Relaxed structures: Zr4FeCo

In Zr4FeCo, a fraction x of the Fe atoms was replaced by Ni. Every composition used one cell of 12 atoms with 2 of these sites, and the atoms and the lattice relaxed.

Zr4FeCo (I422), relaxed in TM (VASP):
{"group": "I422", "cell": {"a": 6.248, "c": 5.613}, "sites": [["Co", "2b", 0, 0, 0.5], ["Fe", "2a", 0, 0, 0], ["Zr", "8j", 0.1772, 0.3228, 0.25]]}

Zr4FeCo (I422), relaxed in HISS+SOC (our DFT code):
{"group": "I422", "cell": {"a": 6.216, "c": 5.759}, "sites": [["Co", "2b", 0, 0, 0.5], ["Fe", "2a", 0, 0, 0], ["Zr", "8j", 0.1821, 0.3179, 0.25]]}

Zr8FeNiCo2 (P422), relaxed in TM (VASP):
{"group": "P422", "cell": {"a": 6.306, "c": 5.472}, "sites": [["Co", "1b", 0, 0, 0.5], ["Co", "1c", 0.5, 0.5, 0], ["Fe", "1d", 0.5, 0.5, 0.5], ["Ni", "1a", 0, 0, 0], ["Zr", "8p", 0.1748, 0.3317, 0.2516]]}

Zr8FeNiCo2 (P422), relaxed in HSE06 (our DFT code):
{"group": "P422", "cell": {"a": 6.264, "c": 5.627}, "sites": [["Co", "1b", 0, 0, 0.5], ["Co", "1c", 0.5, 0.5, 0], ["Fe", "1d", 0.5, 0.5, 0.5], ["Ni", "1a", 0, 0, 0], ["Zr", "8p", 0.1808, 0.3274, 0.252]]}

Zr8FeNiCo2 (P422), relaxed in HISS+SOC (our DFT code):
{"group": "P422", "cell": {"a": 6.261, "c": 5.657}, "sites": [["Co", "1b", 0, 0, 0.5], ["Co", "1c", 0.5, 0.5, 0], ["Fe", "1d", 0.5, 0.5, 0.5], ["Ni", "1a", 0, 0, 0], ["Zr", "8p", 0.1815, 0.3261, 0.2514]]}

Zr4NiCo (I422), relaxed in HISS+SOC (our DFT code):
{"group": "I422", "cell": {"a": 6.318, "c": 5.511}, "sites": [["Co", "2b", 0, 0, 0.5], ["Ni", "2a", 0, 0, 0], ["Zr", "8j", 0.1718, 0.3282, 0.25]]}
